Relaxed structures: CaZn

One point defect at a time was put into CaZn: Zn vacancy; Ca interstitial; H interstitial. The perfect cell has 24 atoms. Its lattice was held, and the atoms relaxed.

CaZn (Cmcm), relaxed in r2SCAN+D4:
{"group": "Cmcm", "cell": {"a": 4.189, "b": 11.135, "c": 4.441}, "sites": [["Ca", "4c", 0, 0.1456, 0.25], ["Zn", "4c", 0, 0.4398, 0.25]]}

A neutral Zn vacancy in CaZn (Cmcm), 24-atom cell, relaxed in r2SCAN:
{"group": "Imm2", "cell": {"a": 8.901, "b": 12.616, "c": 11.172}, "sites": [["Ca", "2a", 0, 0, 0.0126], ["Ca", "2b", 0, 0.5, 0.5209], ["Ca", "4c", 0.2486, 0.5, 0.2302], ["Ca", "4d", 0, 0.1601, 0.5157], ["Ca", "4d", 0, 0.3289, 0.0218], ["Ca", "8e", 0.2482, 0.3331, 0.7307], ["Zn", "2b", 0, 0.5, 0.8114], ["Zn", "4c", 0.238, 0.5, 0.941], ["Zn", "4d", 0, 0.1663, 0.813], ["Zn", "4d", 0, 0.3319, 0.3161], ["Zn", "8e", 0.2491, 0.332, 0.4357]]}

A neutral Zn vacancy in CaZn (Cmcm), 24-atom cell, relaxed in PBEsol:
{"group": "Imm2", "cell": {"a": 8.804, "b": 12.406, "c": 11.101}, "sites": [["Ca", "2a", 0, 0, 0.0127], ["Ca", "2b", 0, 0.5, 0.5224], ["Ca", "4c", 0.2498, 0.5, 0.2293], ["Ca", "4d", 0, 0.162, 0.517], ["Ca", "4d", 0, 0.33, 0.0218], ["Ca", "8e", 0.2498, 0.1668, 0.2305], ["Zn", "2b", 0, 0.5, 0.8101], ["Zn", "4c", 0.2415, 0.5, 0.9409], ["Zn", "4d", 0, 0.1671, 0.8116], ["Zn", "4d", 0, 0.3338, 0.3144], ["Zn", "8e", 0.2494, 0.3322, 0.4373]]}

A neutral Zn vacancy in CaZn (Cmcm), 24-atom cell, relaxed in r2SCAN+D4:
{"group": "Imm2", "cell": {"a": 8.882, "b": 12.566, "c": 11.135}, "sites": [["Ca", "2a", 0, 0, 0.0135], ["Ca", "2b", 0, 0.5, 0.5212], ["Ca", "4c", 0.2487, 0.5, 0.23], ["Ca", "4d", 0, 0.16, 0.5156], ["Ca", "4d", 0, 0.329, 0.022], ["Ca", "8e", 0.2481, 0.3331, 0.7304], ["Zn", "2b", 0, 0.5, 0.8112], ["Zn", "4c", 0.2384, 0.5, 0.9409], ["Zn", "4d", 0, 0.1661, 0.8128], ["Zn", "4d", 0, 0.3321, 0.3158], ["Zn", "8e", 0.2491, 0.3321, 0.436]]}

A neutral Ca interstitial in CaZn (Cmcm), 24-atom cell, relaxed in r2SCAN:
25
Lattice="0 0 8.9011 6.3082 5.5859 4.4506 -6.3082 5.5859 -4.4506" pbc="T T T"
Zn -4.371 4.699 -1.053
Ca -2.288 6.959 -0.968
Ca -1.79 3.862 1.119
Zn -4.416 5.963 1.119
Zn 0.011 6.194 1.119
Ca -0.366 9.516 1.119
Ca 2.079 7.304 3.02
Zn 0.183 4.648 3.216
Ca -2.288 6.959 3.206
Ca -0.193 1.401 3.311
Zn -4.371 4.699 3.291
Zn 3.728 4.823 3.432
Ca 1.966 3.471 5.57
Ca -2.061 3.883 5.57
Zn -4.289 5.954 5.57
Ca 0.33 6.319 5.57
Zn 3.64 6.296 5.57
Zn 1.897 8.786 5.57
Ca -0.689 9.646 5.57
Zn 3.728 4.823 7.707
Ca -0.193 1.401 7.828
Zn 0.183 4.648 7.924
Ca 2.079 7.304 8.12
Ca 2.088 3.629 10.02
Zn 3.994 6.304 10.02

A neutral Ca interstitial in CaZn (Cmcm), 24-atom cell, relaxed in PBEsol:
25
Lattice="0 0 8.8043 6.203 5.5507 4.4022 -6.203 5.5507 -4.4022" pbc="T T T"
Zn -4.294 4.652 -1.053
Ca -2.257 6.925 -0.954
Ca -1.735 3.852 1.107
Zn -4.354 5.922 1.107
Zn -0.009 6.177 1.107
Ca -0.368 9.467 1.107
Ca 2.035 7.259 2.971
Zn 0.207 4.616 3.192
Ca -2.257 6.925 3.168
Ca -0.193 1.392 3.265
Zn -4.294 4.652 3.267
Zn 3.651 4.791 3.396
Ca 1.918 3.447 5.509
Ca -2.02 3.85 5.509
Zn -4.204 5.936 5.509
Ca 0.29 6.29 5.509
Zn 3.557 6.29 5.509
Zn 1.895 8.685 5.509
Ca -0.664 9.574 5.509
Zn 3.651 4.791 7.623
Ca -0.193 1.392 7.754
Zn 0.207 4.616 7.826
Ca 2.035 7.259 8.047
Ca 2.058 3.591 9.911
Zn 3.951 6.261 9.911

A neutral Ca interstitial in CaZn (Cmcm), 24-atom cell, relaxed in r2SCAN+D4:
25
Lattice="0 0 8.8823 6.2828 5.5676 4.4412 -6.2828 5.5676 -4.4412" pbc="T T T"
Zn -4.353 4.685 -1.053
Ca -2.276 6.939 -0.966
Ca -1.778 3.851 1.117
Zn -4.399 5.942 1.117
Zn 0.012 6.178 1.117
Ca -0.368 9.488 1.117
Ca 2.068 7.285 3.012
Zn 0.191 4.631 3.209
Ca -2.276 6.939 3.199
Ca -0.196 1.397 3.304
Zn -4.353 4.685 3.286
Zn 3.705 4.804 3.426
Ca 1.955 3.453 5.558
Ca -2.051 3.87 5.558
Zn -4.27 5.937 5.558
Ca 0.329 6.296 5.558
Zn 3.623 6.281 5.558
Zn 1.893 8.755 5.558
Ca -0.687 9.613 5.558
Zn 3.705 4.804 7.69
Ca -0.196 1.397 7.812
Zn 0.191 4.631 7.907
Ca 2.068 7.285 8.104
Ca 2.081 3.607 9.999
Zn 3.976 6.283 9.999

A neutral H interstitial in CaZn (Cmcm), 24-atom cell, relaxed in r2SCAN:
{"group": "Imm2", "cell": {"a": 8.901, "b": 12.616, "c": 11.172}, "sites": [["Ca", "2a", 0, 0, 0.5199], ["Ca", "2b", 0, 0.5, 0.0172], ["Ca", "4c", 0.2343, 0, 0.2304], ["Ca", "4d", 0, 0.1566, 0.0249], ["Ca", "4d", 0, 0.3394, 0.5255], ["Ca", "8e", 0.2485, 0.1657, 0.7267], ["H", "2a", 0, 0, 0.138], ["Zn", "2a", 0, 0, 0.8089], ["Zn", "2b", 0, 0.5, 0.3105], ["Zn", "4c", 0.2458, 0.5, 0.4287], ["Zn", "4d", 0, 0.1791, 0.323], ["Zn", "4d", 0, 0.3315, 0.817], ["Zn", "8e", 0.2492, 0.33, 0.9339]]}

A neutral H interstitial in CaZn (Cmcm), 24-atom cell, relaxed in PBEsol:
{"group": "Imm2", "cell": {"a": 8.804, "b": 12.406, "c": 11.101}, "sites": [["Ca", "2a", 0, 0, 0.5197], ["Ca", "2b", 0, 0.5, 0.0189], ["Ca", "4c", 0.2354, 0, 0.2293], ["Ca", "4d", 0, 0.1583, 0.0255], ["Ca", "4d", 0, 0.3384, 0.5254], ["Ca", "8e", 0.2481, 0.1656, 0.7266], ["H", "2a", 0, 0, 0.1368], ["Zn", "2a", 0, 0, 0.8091], ["Zn", "2b", 0, 0.5, 0.31], ["Zn", "4c", 0.2465, 0.5, 0.4314], ["Zn", "4d", 0, 0.1781, 0.3197], ["Zn", "4d", 0, 0.3325, 0.815], ["Zn", "8e", 0.2491, 0.3304, 0.9357]]}

A neutral H interstitial in CaZn (Cmcm), 24-atom cell, relaxed in r2SCAN+D4:
{"group": "Imm2", "cell": {"a": 8.882, "b": 12.566, "c": 11.135}, "sites": [["Ca", "2a", 0, 0, 0.5199], ["Ca", "2b", 0, 0.5, 0.0175], ["Ca", "4c", 0.2347, 0, 0.2303], ["Ca", "4d", 0, 0.157, 0.0251], ["Ca", "4d", 0, 0.3393, 0.5257], ["Ca", "8e", 0.2483, 0.1656, 0.7264], ["H", "2a", 0, 0, 0.1384], ["Zn", "2a", 0, 0, 0.8089], ["Zn", "2b", 0, 0.5, 0.3104], ["Zn", "4c", 0.2459, 0.5, 0.4291], ["Zn", "4d", 0, 0.1793, 0.3225], ["Zn", "4d", 0, 0.3316, 0.8167], ["Zn", "8e", 0.2492, 0.33, 0.9341]]}
